Crystal record: Hg5S4Te (I-4m2)

Hg5S4Te was derived from Zn5S4Te (I-4m2; itself made from Zn5S4Se by substitution) by replacing Zn by Hg.

How was it computed?
Structure relaxed by PBE in the program VASP. Relaxed separately: the machine-learned potential PET-MAD-S 1.6.

Computing times, on virtual CPUs of a shared server
Method | k-points | One run
PBE (VASP) | 6×6×6 | 3.1 min on 2 CPUs
HSE06 (VASP) | 3×3×3 | 5.1 min on 8 CPUs
PET-MAD-S 1.6 | n/a | under 1 s on 1 CPU
One run is the wall time to compute the 10-atom cell from scratch, at fixed geometry with those k-points, plus any analysis of its bands, orbitals and charges, which differs between methods.

The formation energy's elemental references include the S8 molecule.

What does the calculation predict?
Property | Method and value
Formation energy (eV/atom) | PBE gives −0.115, PET-MAD-S 1.6 gives −0.207
Volume per atom (Å³) | PBE gives 28.85, PET-MAD-S 1.6 gives 27.84
Bulk modulus (GPa) | PET-MAD-S 1.6 gives 50
Highest TO phonon at Γ (cm⁻¹) | PET-MAD-S 1.6 gives 248

It has no band gap in PBE. The force field Stillinger-Weber disagrees on the highest TO phonon at Γ, giving 345 cm⁻¹.

What is known of its stability?
At 0 K, local-orbital LDA in the program CP2K finds no imaginary vibration at the zone centre.

Where are the atoms?
Tetragonal, I-4m2 (No. 119), with a = 4.349 Å, c = 30.514 Å
S 4f (1/2, 0, 0.1425), 4f (0, 1/2, 0.0474)
Hg 4e (0, 0, 0.3095), 4e (0, 0, 0.0947), 2b (0, 0, 1/2)
Te 2c (0, 1/2, 1/4)